Relaxed structures: Cd3ZnS2Te2

In Cd3ZnS2Te2, one Te atom in 8 (next to 2 Cd and 2 Zn) was replaced by P, As or I. All runs used one cell of 32 atoms, in which the atoms and the lattice relaxed.

Cd3ZnS2Te2 (Pmm2), relaxed in HSE06:
{"group": "Pmm2", "cell": {"a": 4.306, "b": 4.352, "c": 12.186}, "sites": [["Cd", "1a", 0, 0, 0.0106], ["Cd", "1a", 0, 0, 0.4907], ["Cd", "1d", 0.5, 0.5, 0.7816], ["S", "1b", 0, 0.5, 0.1235], ["S", "1c", 0.5, 0, 0.8953], ["Te", "1b", 0, 0.5, 0.6347], ["Te", "1c", 0.5, 0, 0.3436], ["Zn", "1d", 0.5, 0.5, 0.2199]]}

P substituting for Te (next to 2 Cd and 2 Zn) in Cd3ZnS2Te2 (Pmm2), 1 in 8, relaxed in r2SCAN:
{"group": "Fmm2", "cell": {"a": 8.635, "b": 16.781, "c": 24.462}, "sites": [["Cd", "8b", 0.25, 0.25, 0.4839], ["Cd", "8c", 0, 0.1093, 0.1379], ["Cd", "8c", 0, 0.1239, 0.867], ["Cd", "8c", 0, 0.124, 0.6282], ["Cd", "8c", 0, 0.1254, 0.3677], ["Cd", "8d", 0.2491, 0, 0.484], ["P", "4a", 0, 0, 0.2076], ["S", "4a", 0, 0, 0.4276], ["S", "4a", 0, 0, 0.9277], ["S", "8c", 0, 0.2495, 0.9276], ["S", "16e", 0.2491, 0.1245, 0.3114], ["Te", "4a", 0, 0, 0.7048], ["Te", "8c", 0, 0.2485, 0.2028], ["Te", "16e", 0.2422, 0.1248, 0.0603], ["Zn", "8b", 0.25, 0.25, 0.265], ["Zn", "8d", 0.2279, 0, 0.2584]]}

P substituting for Te (next to 2 Cd and 2 Zn) in Cd3ZnS2Te2 (Pmm2), 1 in 8, relaxed in PBEsol:
{"group": "Fmm2", "cell": {"a": 8.518, "b": 16.673, "c": 24.28}, "sites": [["Cd", "8b", 0.25, 0.25, 0.4842], ["Cd", "8c", 0, 0.1098, 0.1384], ["Cd", "8c", 0, 0.1237, 0.6281], ["Cd", "8c", 0, 0.1241, 0.8674], ["Cd", "8c", 0, 0.1253, 0.3681], ["Cd", "8d", 0.2494, 0, 0.4844], ["P", "4a", 0, 0, 0.207], ["S", "4a", 0, 0, 0.4278], ["S", "4a", 0, 0, 0.9276], ["S", "8c", 0, 0.2496, 0.9276], ["S", "16e", 0.2491, 0.1244, 0.3112], ["Te", "4a", 0, 0, 0.7043], ["Te", "8c", 0, 0.2492, 0.2021], ["Te", "16e", 0.2411, 0.1249, 0.0602], ["Zn", "8b", 0.25, 0.25, 0.2649], ["Zn", "8d", 0.2284, 0, 0.2588]]}

P substituting for Te (next to 2 Cd and 2 Zn) in Cd3ZnS2Te2 (Pmm2), 1 in 8, relaxed in HSE06:
{"group": "Fmm2", "cell": {"a": 8.647, "b": 16.819, "c": 24.546}, "sites": [["Cd", "8b", 0.25, 0.25, 0.4844], ["Cd", "8c", 0, 0.1098, 0.1369], ["Cd", "8c", 0, 0.1239, 0.8677], ["Cd", "8c", 0, 0.1242, 0.6276], ["Cd", "8c", 0, 0.1255, 0.3684], ["Cd", "8d", 0.2491, 0, 0.4844], ["P", "4a", 0, 0, 0.2066], ["S", "4a", 0, 0, 0.4279], ["S", "4a", 0, 0, 0.9281], ["S", "8c", 0, 0.2495, 0.928], ["S", "16e", 0.2491, 0.1246, 0.3119], ["Te", "4a", 0, 0, 0.7039], ["Te", "8c", 0, 0.2484, 0.2022], ["Te", "16e", 0.2426, 0.1248, 0.0601], ["Zn", "8b", 0.25, 0.25, 0.265], ["Zn", "8d", 0.2284, 0, 0.2584]]}

As substituting for Te (next to 2 Cd and 2 Zn) in Cd3ZnS2Te2 (Pmm2), 1 in 8, relaxed in r2SCAN:
{"group": "Fmm2", "cell": {"a": 8.665, "b": 16.803, "c": 24.514}, "sites": [["As", "4a", 0, 0, 0.7921], ["Cd", "8b", 0.25, 0.25, 0.0164], ["Cd", "8c", 0, 0.1112, 0.8653], ["Cd", "8c", 0, 0.1243, 0.132], ["Cd", "8c", 0, 0.1251, 0.3712], ["Cd", "8c", 0, 0.1253, 0.6324], ["Cd", "8d", 0.2483, 0, 0.5162], ["S", "4a", 0, 0, 0.0719], ["S", "4a", 0, 0, 0.5728], ["S", "8c", 0, 0.25, 0.5723], ["S", "16e", 0.2495, 0.1251, 0.1878], ["Te", "4a", 0, 0, 0.2956], ["Te", "8c", 0, 0.2472, 0.7969], ["Te", "16e", 0.2451, 0.125, 0.9404], ["Zn", "8b", 0.25, 0.25, 0.2348], ["Zn", "8d", 0.2354, 0, 0.7397]]}

As substituting for Te (next to 2 Cd and 2 Zn) in Cd3ZnS2Te2 (Pmm2), 1 in 8, relaxed in PBEsol:
{"group": "Fmm2", "cell": {"a": 8.565, "b": 16.667, "c": 24.33}, "sites": [["As", "4a", 0, 0, 0.2074], ["Cd", "8b", 0.25, 0.25, 0.4837], ["Cd", "8c", 0, 0.1119, 0.1349], ["Cd", "8c", 0, 0.1244, 0.8683], ["Cd", "8c", 0, 0.1249, 0.6285], ["Cd", "8c", 0, 0.1252, 0.3678], ["Cd", "8d", 0.2485, 0, 0.484], ["S", "4a", 0, 0, 0.4274], ["S", "4a", 0, 0, 0.9281], ["S", "8c", 0, 0.2499, 0.4277], ["S", "16e", 0.2496, 0.1249, 0.8121], ["Te", "4a", 0, 0, 0.704], ["Te", "8c", 0, 0.2479, 0.2026], ["Te", "16e", 0.2444, 0.1251, 0.0596], ["Zn", "8b", 0.25, 0.25, 0.265], ["Zn", "8d", 0.236, 0, 0.2606]]}

As substituting for Te (next to 2 Cd and 2 Zn) in Cd3ZnS2Te2 (Pmm2), 1 in 8, relaxed in HSE06:
{"group": "Fmm2", "cell": {"a": 8.675, "b": 16.842, "c": 24.603}, "sites": [["As", "4a", 0, 0, 0.2069], ["Cd", "8b", 0.25, 0.25, 0.484], ["Cd", "8c", 0, 0.1118, 0.1337], ["Cd", "8c", 0, 0.1243, 0.8686], ["Cd", "8c", 0, 0.1253, 0.6285], ["Cd", "8c", 0, 0.1254, 0.3681], ["Cd", "8d", 0.2483, 0, 0.4841], ["S", "4a", 0, 0, 0.4275], ["S", "4a", 0, 0, 0.9284], ["S", "8c", 0, 0.25, 0.9281], ["S", "16e", 0.2496, 0.1251, 0.8126], ["Te", "4a", 0, 0, 0.7036], ["Te", "8c", 0, 0.2469, 0.2025], ["Te", "16e", 0.2457, 0.1249, 0.0594], ["Zn", "8b", 0.25, 0.25, 0.2651], ["Zn", "8d", 0.2358, 0, 0.2603]]}

I substituting for Te (next to 2 Cd and 2 Zn) in Cd3ZnS2Te2 (Pmm2), 1 in 8, relaxed in r2SCAN:
{"group": "Fmm2", "cell": {"a": 8.754, "b": 17.136, "c": 24.613}, "sites": [["Cd", "8b", 0.25, 0.25, 0.483], ["Cd", "8c", 0, 0.1251, 0.37], ["Cd", "8c", 0, 0.1258, 0.8702], ["Cd", "8c", 0, 0.1276, 0.6313], ["Cd", "8c", 0, 0.1349, 0.1228], ["Cd", "8d", 0.2497, 0, 0.9817], ["I", "4a", 0, 0, 0.2033], ["S", "4a", 0, 0, 0.427], ["S", "4a", 0, 0, 0.927], ["S", "8c", 0, 0.2499, 0.4276], ["S", "16e", 0.2499, 0.1248, 0.3132], ["Te", "4a", 0, 0, 0.7033], ["Te", "8c", 0, 0.2471, 0.2049], ["Te", "16e", 0.2442, 0.1242, 0.5573], ["Zn", "8b", 0.25, 0.25, 0.2658], ["Zn", "8d", 0.2328, 0, 0.7715]]}

I substituting for Te (next to 2 Cd and 2 Zn) in Cd3ZnS2Te2 (Pmm2), 1 in 8, relaxed in PBEsol:
{"group": "Fmm2", "cell": {"a": 8.648, "b": 17.015, "c": 24.352}, "sites": [["Cd", "8b", 0.25, 0.25, 0.0165], ["Cd", "8c", 0, 0.1253, 0.6298], ["Cd", "8c", 0, 0.1257, 0.1298], ["Cd", "8c", 0, 0.1279, 0.3685], ["Cd", "8c", 0, 0.1338, 0.8769], ["Cd", "8d", 0.2498, 0, 0.018], ["I", "4a", 0, 0, 0.7971], ["S", "4a", 0, 0, 0.073], ["S", "4a", 0, 0, 0.5731], ["S", "8c", 0, 0.2499, 0.0723], ["S", "16e", 0.2497, 0.1251, 0.6869], ["Te", "4a", 0, 0, 0.2972], ["Te", "8c", 0, 0.2468, 0.7956], ["Te", "16e", 0.2438, 0.1241, 0.4429], ["Zn", "8b", 0.25, 0.25, 0.234], ["Zn", "8d", 0.2343, 0, 0.2288]]}

I substituting for Te (next to 2 Cd and 2 Zn) in Cd3ZnS2Te2 (Pmm2), 1 in 8, relaxed in HSE06:
{"group": "Fmm2", "cell": {"a": 8.771, "b": 17.14, "c": 24.764}, "sites": [["Cd", "8b", 0.25, 0.25, 0.4838], ["Cd", "8c", 0, 0.125, 0.3705], ["Cd", "8c", 0, 0.1258, 0.8707], ["Cd", "8c", 0, 0.1273, 0.6307], ["Cd", "8c", 0, 0.1351, 0.1222], ["Cd", "8d", 0.2497, 0, 0.9819], ["I", "4a", 0, 0, 0.2025], ["S", "4a", 0, 0, 0.4274], ["S", "4a", 0, 0, 0.9274], ["S", "8c", 0, 0.2499, 0.4283], ["S", "16e", 0.2499, 0.125, 0.3135], ["Te", "4a", 0, 0, 0.7027], ["Te", "8c", 0, 0.2472, 0.2039], ["Te", "16e", 0.2443, 0.124, 0.5574], ["Zn", "8b", 0.25, 0.25, 0.2651], ["Zn", "8d", 0.2328, 0, 0.771]]}
